Fe8Co4Ni3Pd (Pmm2)

Fe8Co4Ni3Pd was modelled from Fe2CoNi (Pmma; itself made from CoFe by substitution) by replacing 25% of the Ni by Pd in an ordered pattern.

How was it computed?
Structure relaxed by PBEsol in the program VASP. Relaxed separately: the machine-learned potential PET-OMat-S.

Computing times, on virtual CPUs of a shared Intel Xeon server
Method | k-points | One run
PBEsol (VASP) | 6×9×3 | 3.3 min on 12 CPUs
PET-OMat-S | n/a | under 1 s on 1 CPU
One run is the wall time to compute the 16-atom cell from scratch, at fixed geometry with those k-points, plus any analysis of its bands, orbitals and charges, which differs between methods.

The density of states is a broadened average over interpolated bands, and can be 20% or more from the value at the Fermi level itself. The spins were started parallel, and another order may lie lower.

Where are the atoms?
data_Fe8Co4Ni3Pd
_symmetry_space_group_name_H-M 'Pmm2'
_symmetry_Int_Tables_number 25
_cell_length_a 3.503
_cell_length_b 5.027
_cell_length_c 10.067
_cell_angle_alpha 90
_cell_angle_beta 90
_cell_angle_gamma 90
loop_
_atom_site_label
_atom_site_fract_x
_atom_site_fract_y
_atom_site_fract_z
Fe1 0 0.2589 0.1336
Fe2 0 0.2552 0.8663
Fe3 0 0.2507 0.6219
Fe4 0 0.2499 0.3785
Co1 0.5 0 0.7431
Co2 0.5 0 0.4982
Co3 0.5 0.5 0.502
Co4 0.5 0.5 0.2538
Pd1 0.5 0 0.0009
Ni1 0.5 0 0.2555
Ni2 0.5 0.5 0.9986
Ni3 0.5 0.5 0.7473

What is known of its stability?
At 0 K, PET-OMat-S finds no imaginary vibration in a supercell of 64 atoms. In PBEsol it is unstable against its elements.

What does the calculation predict?
Property | PBEsol | PET-OMat-S
Formation energy (eV/atom) | 0.022 | 0.004
Spin moment per atom (μB) | 1.77 | n/a
Volume per atom (Å³) | 11.08 | 11.64
Bulk modulus (GPa) | n/a | 149
Density of states within 0.4 eV of E_F (states/eV per atom) | 1.17 | n/a

It has no band gap in PBEsol, and the states at the Fermi level are mainly Fe d and Co d.